Relaxed structures: Hf20Pd11Pt

A second Pt atom was put on Pd sites at different distances from the first, in Pt-doped Hf5Pd3. All runs used one cell of 32 atoms, in which the atoms and the lattice relaxed.

Hf20Pd11Pt (I4/mmm), relaxed in r2SCAN:
{"group": "I4/mmm", "cell": {"a": 6.537, "c": 28.581}, "sites": [["Hf", "4d", 0, 0.5, 0.25], ["Hf", "4e", 0, 0, 0.13], ["Hf", "4e", 0, 0, 0.2498], ["Hf", "4e", 0, 0, 0.3699], ["Hf", "8g", 0, 0.5, 0.13], ["Hf", "16m", 0.2497, 0.2497, 0.0597], ["Pd", "2b", 0, 0, 0.5], ["Pd", "4c", 0, 0.5, 0], ["Pd", "16m", 0.2494, 0.2494, 0.3067], ["Pt", "2a", 0, 0, 0]]}

Hf20Pd11Pt (I4/mmm), relaxed in PBEsol:
{"group": "I4/mmm", "cell": {"a": 6.475, "c": 28.401}, "sites": [["Hf", "4d", 0, 0.5, 0.25], ["Hf", "4e", 0, 0, 0.1297], ["Hf", "4e", 0, 0, 0.2501], ["Hf", "4e", 0, 0, 0.37], ["Hf", "8g", 0, 0.5, 0.1298], ["Hf", "16m", 0.2499, 0.2499, 0.0596], ["Pd", "2b", 0, 0, 0.5], ["Pd", "4c", 0, 0.5, 0], ["Pd", "16m", 0.2497, 0.2497, 0.1912], ["Pt", "2a", 0, 0, 0]]}

Hf20Pd11Pt (I4/mmm), relaxed in r2SCAN+rVV10:
{"group": "I4/mmm", "cell": {"a": 6.514, "c": 28.442}, "sites": [["Hf", "4d", 0, 0.5, 0.25], ["Hf", "4e", 0, 0, 0.13], ["Hf", "4e", 0, 0, 0.2498], ["Hf", "4e", 0, 0, 0.3699], ["Hf", "8g", 0, 0.5, 0.13], ["Hf", "16m", 0.2498, 0.2498, 0.0597], ["Pd", "2b", 0, 0, 0.5], ["Pd", "4c", 0, 0.5, 0], ["Pd", "16m", 0.2495, 0.2495, 0.307], ["Pt", "2a", 0, 0, 0]]}

Hf10Pd5Pt (Cmmm), close pair, relaxed in r2SCAN:
{"group": "Cmmm", "cell": {"a": 6.542, "b": 28.523, "c": 3.273}, "sites": [["Hf", "4i", 0, 0.1299, 0], ["Hf", "4i", 0, 0.25, 0], ["Hf", "4i", 0, 0.37, 0], ["Hf", "8q", 0.2495, 0.0596, 0.5], ["Pd", "2b", 0, 0.5, 0], ["Pd", "8q", 0.25, 0.3067, 0.5], ["Pt", "2a", 0, 0, 0]]}

Hf10Pd5Pt (Cmmm), close pair, relaxed in PBEsol:
{"group": "Cmmm", "cell": {"a": 6.483, "b": 28.314, "c": 3.245}, "sites": [["Hf", "4i", 0, 0.1296, 0], ["Hf", "4i", 0, 0.2502, 0], ["Hf", "4i", 0, 0.3701, 0], ["Hf", "8q", 0.2498, 0.0595, 0.5], ["Pd", "2b", 0, 0.5, 0], ["Pd", "8q", 0.2486, 0.1913, 0.5], ["Pt", "2a", 0, 0, 0]]}

Hf10Pd5Pt (P4/mmm), middle pair, relaxed in r2SCAN:
{"group": "P4/mmm", "cell": {"a": 4.627, "c": 14.262}, "sites": [["Hf", "1a", 0, 0, 0], ["Hf", "1c", 0.5, 0.5, 0], ["Hf", "2g", 0, 0, 0.24], ["Hf", "2h", 0.5, 0.5, 0.2404], ["Hf", "4i", 0, 0.5, 0.3809], ["Pd", "1d", 0.5, 0.5, 0.5], ["Pd", "4i", 0, 0.5, 0.1134], ["Pt", "1b", 0, 0, 0.5]]}

Hf10Pd5Pt (P4/mmm), middle pair, relaxed in PBEsol:
{"group": "P4/mmm", "cell": {"a": 4.586, "c": 14.156}, "sites": [["Hf", "1a", 0, 0, 0], ["Hf", "1c", 0.5, 0.5, 0], ["Hf", "2g", 0, 0, 0.2404], ["Hf", "2h", 0.5, 0.5, 0.2406], ["Hf", "4i", 0, 0.5, 0.3811], ["Pd", "1d", 0.5, 0.5, 0.5], ["Pd", "4i", 0, 0.5, 0.1175], ["Pt", "1b", 0, 0, 0.5]]}

Hf10Pd5Pt (Cm), far pair, relaxed in r2SCAN:
{"group": "Cm", "cell": {"a": 9.246, "b": 9.246, "c": 15.018, "beta": 107.93}, "sites": [["Hf", "2a", 0.0027, 0.5, 0.9997], ["Hf", "2a", 0.0588, 0, 0.6183], ["Hf", "2a", 0.0608, 0.5, 0.621], ["Hf", "2a", 0.1187, 0.5, 0.24], ["Hf", "2a", 0.1213, 0, 0.2399], ["Hf", "2a", 0.3793, 0, 0.7604], ["Hf", "2a", 0.381, 0.5, 0.7603], ["Hf", "2a", 0.4395, 0.5, 0.3796], ["Hf", "2a", 0.4412, 0, 0.3817], ["Hf", "2a", 0.4965, 0.5, 0.9991], ["Hf", "4b", 0.1301, 0.249, 0.7601], ["Hf", "4b", 0.1905, 0.2503, 0.3809], ["Hf", "4b", 0.2497, 0.2529, 0.9994], ["Hf", "4b", 0.3099, 0.2503, 0.6198], ["Hf", "4b", 0.3701, 0.2487, 0.2402], ["Pd", "2a", 0.1968, 0, 0.8926], ["Pd", "2a", 0.2502, 0, 0.5003], ["Pd", "2a", 0.3041, 0, 0.1093], ["Pd", "2a", 0.3122, 0.5, 0.1233], ["Pd", "4b", 0.0002, 0.2502, 0.5003], ["Pd", "4b", 0.0552, 0.2495, 0.1103], ["Pd", "4b", 0.4428, 0.2497, 0.8856], ["Pt", "2a", 0.1898, 0.5, 0.8812], ["Pt", "2a", 0.2502, 0.5, 0.5003]]}

Hf10Pd5Pt (Cm), far pair, relaxed in PBEsol:
{"group": "Cm", "cell": {"a": 9.168, "b": 9.167, "c": 14.896, "beta": 107.92}, "sites": [["Hf", "2a", 0.0035, 0, 0.9995], ["Hf", "2a", 0.0591, 0.5, 0.6177], ["Hf", "2a", 0.0603, 0, 0.6208], ["Hf", "2a", 0.1183, 0, 0.2399], ["Hf", "2a", 0.1219, 0.5, 0.2404], ["Hf", "2a", 0.3786, 0.5, 0.7598], ["Hf", "2a", 0.3814, 0, 0.7601], ["Hf", "2a", 0.4398, 0, 0.3795], ["Hf", "2a", 0.4411, 0.5, 0.3823], ["Hf", "2a", 0.496, 0, 0.9996], ["Hf", "4b", 0.1299, 0.2514, 0.7598], ["Hf", "4b", 0.1905, 0.2501, 0.381], ["Hf", "4b", 0.2497, 0.2463, 0.9995], ["Hf", "4b", 0.3097, 0.2501, 0.6194], ["Hf", "4b", 0.3702, 0.2517, 0.2403], ["Pd", "2a", 0.195, 0.5, 0.89], ["Pd", "2a", 0.2501, 0, 0.5002], ["Pd", "2a", 0.3054, 0.5, 0.1109], ["Pd", "2a", 0.3134, 0, 0.1264], ["Pd", "4b", 0, 0.2498, 0.5002], ["Pd", "4b", 0.0578, 0.25, 0.1158], ["Pd", "4b", 0.4409, 0.2501, 0.882], ["Pt", "2a", 0.1887, 0, 0.877], ["Pt", "2a", 0.2502, 0.5, 0.5002]]}

Hf10Pd5Pt (Cm), far pair, relaxed in r2SCAN+rVV10:
{"group": "Cm", "cell": {"a": 9.214, "b": 9.214, "c": 14.946, "beta": 107.94}, "sites": [["Hf", "2a", 0.003, 0.5, 0.9998], ["Hf", "2a", 0.0587, 0, 0.6182], ["Hf", "2a", 0.0607, 0.5, 0.621], ["Hf", "2a", 0.1187, 0.5, 0.24], ["Hf", "2a", 0.1215, 0, 0.2398], ["Hf", "2a", 0.379, 0, 0.7604], ["Hf", "2a", 0.381, 0.5, 0.7602], ["Hf", "2a", 0.4396, 0.5, 0.3796], ["Hf", "2a", 0.4412, 0, 0.3819], ["Hf", "2a", 0.4963, 0.5, 0.9991], ["Hf", "4b", 0.13, 0.2488, 0.7601], ["Hf", "4b", 0.1905, 0.2503, 0.3809], ["Hf", "4b", 0.2497, 0.2531, 0.9994], ["Hf", "4b", 0.3098, 0.2502, 0.6197], ["Hf", "4b", 0.3702, 0.2485, 0.2401], ["Pd", "2a", 0.1964, 0, 0.8919], ["Pd", "2a", 0.2502, 0, 0.5003], ["Pd", "2a", 0.3042, 0, 0.1093], ["Pd", "2a", 0.3124, 0.5, 0.1237], ["Pd", "4b", 0.0002, 0.2502, 0.5002], ["Pd", "4b", 0.0558, 0.2495, 0.1114], ["Pd", "4b", 0.4427, 0.2496, 0.8854], ["Pt", "2a", 0.1893, 0.5, 0.8803], ["Pt", "2a", 0.2501, 0.5, 0.5002]]}
